Crystal record: Nb3W13 (Amm2)

Nb3W13 was derived from Ta3W13 (Amm2) by replacing Ta by Nb.

VASP relaxed the cell in r2SCAN, with PBE PAW potentials (Nb_sv, W_sv), a 450 eV cutoff, Gaussian smearing of 0.1 eV. A copy was also relaxed with PBEsol (VASP) and the machine-learned potential MACE-MPA-0.

Computing times, on virtual CPUs of a shared Intel Xeon server
Method | k-points | One run
r2SCAN (VASP) | 5×5×5 | not given
r2SCAN (GPAW) | 5×5×5 | 33 min on 8 CPUs
PBEsol (VASP) | 5×5×5 | not given
MACE-MPA-0 | n/a | under 1 s on 1 CPU
One run is the wall time to compute the 16-atom cell from scratch, at fixed geometry with those k-points, plus any analysis of its bands, orbitals and charges, which differs between methods.

The density of states is a broadened average over interpolated bands, and can be 20% or more from the value at the Fermi level itself.

Formation energy (eV/atom): r2SCAN gives −0.045, PBEsol gives −0.047, MACE-MPA-0 gives −0.044
Volume per atom (Å³): r2SCAN gives 16.27, PBEsol gives 15.98, MACE-MPA-0 gives 16.40
Bulk modulus (GPa): MACE-MPA-0 gives 337
Density of states within 0.4 eV of E_F (states/eV per atom): r2SCAN gives 0.38, PBEsol gives 0.43

It has no band gap in r2SCAN, and the states at the Fermi level are mainly W d.

At 0 K, MACE-MPA-0 finds no imaginary vibration at the zone centre.

Orthorhombic, Amm2 (No. 38), with a = 6.382 Å, b = 9.033 Å, c = 9.033 Å
Nb 2a (0, 0, 0.999), 4c (0.251, 0, 0.746)
W 2a (0, 0, 0.495), 2b (1/2, 0, 0.999), 2b (1/2, 0, 0.495), 4c (0.251, 0, 0.248), 4d (0, 0.248, 0.247), 4e (1/2, 0.248, 0.247), 8f (0.251, 0.249, 0.497)